Relaxed structures: RuIrCuAl

In RuIrCuAl, every Al atom was replaced by Ni, Ag or Pt. Each began in the structure of RuIrCuAl, and the atoms and the lattice relaxed within its symmetry.

RuIrCuAl (P4mm), relaxed in PBEsol (VASP):
{"group": "P4mm", "cell": {"a": 2.859, "c": 6.359}, "sites": [["Al", "1a", 0, 0, 0.5103], ["Cu", "1b", 0.5, 0.5, 0.7346], ["Ir", "1a", 0, 0, 0.9914], ["Ru", "1b", 0.5, 0.5, 0.2637]]}

RuIrCuAl (P4mm), relaxed in PBE (Quantum ESPRESSO):
{"group": "P4mm", "cell": {"a": 2.881, "c": 6.469}, "sites": [["Al", "1a", 0, 0, 0.5085], ["Cu", "1b", 0.5, 0.5, 0.7344], ["Ir", "1a", 0, 0, 0.993], ["Ru", "1b", 0.5, 0.5, 0.2642]]}

RuIrCuAl (P4mm), relaxed in rSCAN (VASP):
{"group": "P4mm", "cell": {"a": 2.885, "c": 6.298}, "sites": [["Al", "1a", 0, 0, 0.5109], ["Cu", "1b", 0.5, 0.5, 0.7331], ["Ir", "1a", 0, 0, 0.9901], ["Ru", "1b", 0.5, 0.5, 0.2658]]}

RuIrCuAl (P4mm), relaxed in RPBE (SIESTA):
{"group": "P4mm", "cell": {"a": 2.913, "c": 6.469}, "sites": [["Al", "1a", 0, 0, 0.5073], ["Cu", "1b", 0.5, 0.5, 0.7353], ["Ir", "1a", 0, 0, 0.9936], ["Ru", "1b", 0.5, 0.5, 0.2637]]}

RuIrCuPt (P4mm), relaxed in PBE (Quantum ESPRESSO):
{"group": "P4mm", "cell": {"a": 2.734, "c": 7.493}, "sites": [["Cu", "1b", 0.5, 0.5, 0.7536], ["Ir", "1a", 0, 0, 0.0027], ["Pt", "1a", 0, 0, 0.5033], ["Ru", "1b", 0.5, 0.5, 0.2404]]}

RuIrCuPt (P4mm), relaxed in rSCAN (VASP):
{"group": "P4mm", "cell": {"a": 2.72, "c": 7.419}, "sites": [["Cu", "1b", 0.5, 0.5, 0.7535], ["Ir", "1a", 0, 0, 0.0014], ["Pt", "1a", 0, 0, 0.505], ["Ru", "1b", 0.5, 0.5, 0.2402]]}

RuIrCuPt (P4mm), relaxed in RPBE (SIESTA):
{"group": "P4mm", "cell": {"a": 2.752, "c": 7.568}, "sites": [["Cu", "1b", 0.5, 0.5, 0.7538], ["Ir", "1a", 0, 0, 0.0046], ["Pt", "1a", 0, 0, 0.5015], ["Ru", "1b", 0.5, 0.5, 0.2401]]}

RuIrCuNi (P4mm), held on the lattice of RuIrCuAl, relaxed in PBEsol (VASP):
{"group": "P4mm", "cell": {"a": 2.859, "c": 6.359}, "sites": [["Cu", "1b", 0.5, 0.5, 0.7298], ["Ir", "1a", 0, 0, 0.9942], ["Ni", "1a", 0, 0, 0.5136], ["Ru", "1b", 0.5, 0.5, 0.2624]]}
